Relaxed structures: Mg2Cd3S4Se

Films of Mg2Cd3S4Se were cut with (010) or (100) faces. Each has the bulk's composition, and bare surfaces. Indices refer to the conventional cell of the ordered crystal (Imm2). On the tetragonal axes of the simpler crystal in which Mg and Cd aren't told apart, (010) is of the type {100} and (100) is of the type {100}. The in-plane lattice was held at the bulk's, and all atoms relaxed.

The (010) surface of Mg2Cd3S4Se (Imm2), 8.2 Å film, relaxed in HSE06:
40
Lattice="4.1417 0 0 0 29.1149 0 0 0 19.1835" pbc="T T F"
Se 0 16.096 6.245
S 0 4.251 6.319
S 0 10.23 6.392
S 0 21.859 6.371
S 0 27.402 6.392
Mg 2.071 3.2 6.826
Cd 2.071 9.037 6.943
Cd 2.071 14.785 6.987
Cd 2.071 20.666 6.978
Mg 2.071 26.369 6.951
Cd 0 5.685 8.376
Mg 0 11.561 8.412
Mg 0 17.461 8.396
Cd 0 28.898 8.402
Cd 0 23.235 8.474
Se 2.071 1.412 8.621
S 2.071 7.157 8.591
S 2.071 12.892 8.603
S 2.071 18.794 8.622
S 2.071 24.716 8.702
S 0 10.159 10.481
S 0 4.237 10.561
Se 0 15.969 10.563
S 0 21.715 10.593
S 0 27.45 10.58
Cd 2.071 8.678 10.71
Mg 2.071 2.904 10.787
Cd 2.071 14.34 10.782
Cd 2.071 20.242 10.808
Mg 2.071 26.118 10.772
Cd 0 0.227 12.197
Cd 0 6.109 12.205
Mg 0 11.812 12.233
Cd 0 23.594 12.24
Mg 0 17.757 12.358
S 2.071 7.301 12.813
S 2.071 12.845 12.792
S 2.071 24.788 12.792
Se 2.071 1.538 12.939
S 2.071 18.808 12.865

The (010) surface of Mg2Cd3S4Se (Imm2), 8.2 Å film, relaxed in PBEsol:
40
Lattice="4.1187 0 0 0 28.8321 0 0 0 19.1835" pbc="T T F"
Se 0 15.916 6.24
S 0 4.249 6.308
S 0 10.109 6.385
S 0 21.651 6.373
S 0 27.164 6.374
Mg 2.059 3.194 6.866
Cd 2.059 8.952 7.005
Cd 2.059 20.499 7.046
Mg 2.059 26.131 6.985
Cd 2.059 14.654 7.057
Cd 0 5.623 8.378
Mg 0 11.431 8.41
Mg 0 17.282 8.386
Cd 0 28.609 8.394
Cd 0 22.994 8.477
Se 2.059 1.384 8.638
S 2.059 7.071 8.616
S 2.059 12.759 8.636
S 2.059 18.613 8.643
S 2.059 24.45 8.712
S 0 4.197 10.541
S 0 10.034 10.472
Se 0 15.8 10.546
S 0 27.175 10.547
S 0 21.487 10.567
Cd 2.059 8.578 10.707
Mg 2.059 2.866 10.797
Cd 2.059 14.193 10.789
Cd 2.059 20.039 10.806
Mg 2.059 25.847 10.774
Cd 0 0.238 12.127
Cd 0 6.083 12.138
Mg 0 11.715 12.199
Cd 0 23.368 12.179
Mg 0 17.61 12.318
S 2.059 7.235 12.81
S 2.059 12.748 12.81
S 2.059 24.525 12.798
Se 2.059 1.5 12.944
S 2.059 18.665 12.875

The (010) surface of Mg2Cd3S4Se (Imm2), 8.2 Å film, relaxed in r2SCAN:
40
Lattice="4.138 0 0 0 29.0752 0 0 0 19.1835" pbc="T T F"
Se 0 16.076 6.243
S 0 4.246 6.309
S 0 10.212 6.392
S 0 21.841 6.356
S 0 27.369 6.383
Mg 2.069 3.194 6.826
Mg 2.069 26.333 6.947
Cd 2.069 9.025 6.972
Cd 2.069 14.775 7.009
Cd 2.069 20.66 7.004
Cd 0 5.665 8.375
Mg 0 11.542 8.412
Mg 0 17.437 8.394
Cd 0 28.854 8.402
Cd 0 23.2 8.47
Se 2.069 1.411 8.626
S 2.069 7.135 8.607
S 2.069 12.868 8.608
S 2.069 18.766 8.622
S 2.069 24.682 8.703
S 0 10.145 10.48
S 0 4.228 10.561
Se 0 15.949 10.558
S 0 21.673 10.577
S 0 27.405 10.575
Cd 2.069 8.663 10.714
Mg 2.069 2.899 10.79
Cd 2.069 14.316 10.781
Cd 2.069 20.202 10.808
Mg 2.069 26.08 10.772
Cd 0 0.237 12.175
Cd 0 6.122 12.18
Mg 0 11.796 12.237
Cd 0 23.562 12.212
Mg 0 17.732 12.357
S 2.069 7.303 12.828
S 2.069 12.831 12.801
S 2.069 24.749 12.791
Se 2.069 1.539 12.941
S 2.069 18.783 12.874

The (100) surface of Mg2Cd3S4Se (Imm2), 8.2 Å film, relaxed in HSE06:
40
Lattice="29.1149 0 0 0 4.1483 0 0 0 19.1792" pbc="T T F"
S 19.037 0 5.947
S 12.668 0 6.264
S 25.276 0 6.305
Cd 20.215 2.074 6.538
Se 1.675 0 6.633
S 7.07 0 6.708
Cd 13.925 2.074 6.662
Mg 26.256 2.074 6.951
Cd 8.306 2.074 7.212
Mg 2.815 2.074 7.418
Mg 17.596 0 7.889
Cd 23.566 0 8.13
Se 16.09 2.074 8.105
S 22.071 2.074 8.215
Mg 11.577 0 8.425
Cd 0.127 0 8.745
S 10.266 2.074 8.741
Cd 5.898 0 8.929
S 27.739 2.074 8.852
S 4.418 2.074 9.21
S 18.976 0 9.969
S 13.182 0 10.328
Cd 20.456 2.074 10.25
S 24.823 0 10.439
Cd 14.685 2.074 10.435
Mg 26.134 2.074 10.755
S 7.514 0 10.965
Cd 9.009 2.074 11.049
Se 1.533 0 11.074
Mg 3.039 2.074 11.29
Mg 17.373 0 11.762
Cd 22.863 0 11.967
Mg 11.698 0 12.228
Cd 28.482 0 12.518
Se 16.232 2.074 12.546
S 21.628 2.074 12.472
Cd 5.657 0 12.641
S 10.718 2.074 12.875
S 27.226 2.074 12.916
S 4.479 2.074 13.232

The (100) surface of Mg2Cd3S4Se (Imm2), 8.2 Å film, relaxed in PBEsol:
40
Lattice="28.8321 0 0 0 4.1217 0 0 0 19.1792" pbc="T T F"
S 18.862 0 5.922
S 12.538 0 6.272
S 25.012 0 6.262
Se 1.655 0 6.618
Cd 20.004 2.061 6.58
S 6.99 0 6.733
Cd 13.767 2.061 6.742
Mg 25.988 2.061 6.962
Cd 8.193 2.061 7.307
Mg 2.783 2.061 7.465
Mg 17.437 0 7.874
Cd 23.346 0 8.099
Se 15.934 2.061 8.142
S 21.874 2.061 8.207
Mg 11.466 0 8.44
Cd 0.139 0 8.725
S 10.16 2.061 8.792
S 27.49 2.061 8.849
Cd 5.862 0 8.958
S 4.406 2.061 9.243
S 18.822 0 9.936
Cd 20.278 2.061 10.221
S 13.074 0 10.33
S 24.576 0 10.388
Cd 14.555 2.061 10.454
Mg 25.882 2.061 10.739
Se 1.518 0 11.037
S 7.458 0 10.972
Cd 8.93 2.061 11.08
Mg 3.021 2.061 11.306
Mg 17.199 0 11.714
Cd 22.609 0 11.873
Mg 11.572 0 12.217
Cd 28.183 0 12.437
S 21.406 2.061 12.446
Cd 5.588 0 12.6
Se 16.072 2.061 12.561
S 10.596 2.061 12.918
S 26.954 2.061 12.907
S 4.446 2.061 13.257

The (100) surface of Mg2Cd3S4Se (Imm2), 8.2 Å film, relaxed in r2SCAN:
40
Lattice="29.0752 0 0 0 4.1454 0 0 0 19.1792" pbc="T T F"
S 19.012 0 5.942
S 12.634 0 6.265
S 25.258 0 6.289
Se 1.676 0 6.635
Cd 20.181 2.073 6.561
S 7.039 0 6.705
Cd 13.886 2.073 6.691
Mg 26.237 2.073 6.943
Cd 8.268 2.073 7.248
Mg 2.818 2.073 7.418
Mg 17.57 0 7.883
Cd 23.552 0 8.117
Se 16.072 2.073 8.1
S 22.057 2.073 8.213
Mg 11.553 0 8.428
S 10.247 2.073 8.749
Cd 0.137 0 8.752
Cd 5.898 0 8.943
S 27.705 2.073 8.858
S 4.415 2.073 9.221
S 18.952 0 9.958
Cd 20.436 2.073 10.237
S 13.167 0 10.321
S 24.785 0 10.43
Cd 14.675 2.073 10.427
Mg 26.09 2.073 10.751
S 7.52 0 10.966
Se 1.534 0 11.079
Cd 9.014 2.073 11.062
Mg 3.033 2.073 11.297
Mg 17.356 0 11.761
Cd 22.805 0 11.932
Mg 11.699 0 12.236
Cd 28.424 0 12.488
Se 16.214 2.073 12.544
S 21.577 2.073 12.475
Cd 5.643 0 12.618
S 10.72 2.073 12.89
S 27.172 2.073 12.914
S 4.474 2.073 13.237
